Tetragonal Au3Cu2Ag3 from first principles

Au3Cu2Ag3 was derived from Au3Cu2Hg3 (P-4m2; itself made from Au3Cu by substitution) by replacing Hg by Ag.

Method
The geometry is from PBE (GPAW, 550 eV cutoff) under symmetry constraints. Values from the machine-learned potential MACE-MPA-0 follow a separate relaxation.

Computing times, on virtual CPUs of a shared server
Method | k-points | One run
PBE (GPAW) | 10×10×5 | 2.1 min on 4 CPUs
MACE-MPA-0 | n/a | under 1 s on 1 CPU
One run is the wall time to compute the 8-atom cell from scratch, at fixed geometry with those k-points, plus any analysis of its bands, orbitals and charges, which differs between methods.

The density of states is a broadened average over interpolated bands, and can be 20% or more from the value at the Fermi level itself.

Structure
The crystal is tetragonal, P-4m2 (No. 115), with a = 4.048 Å, c = 8.108 Å. Its sites are Cu 1a (0, 0, 0), 1d (0, 0, 1/2); Au 2g (0, 1/2, 0.248), 1c (1/2, 1/2, 1/2); Ag 2g (1/2, 0, 0.249), 1b (1/2, 1/2, 0).

Properties
Formation energy (eV/atom): PBE gives −0.009, MACE-MPA-0 gives 0.003
Volume per atom (Å³): PBE gives 16.61, MACE-MPA-0 gives 16.62
Bulk modulus (GPa): MACE-MPA-0 gives 110
Density of states at E_F (states/eV per atom): PBE gives 0.32

It has no band gap in PBE.

Stability
At 0 K, MACE-MPA-0 finds no imaginary vibration in a supercell of 32 atoms.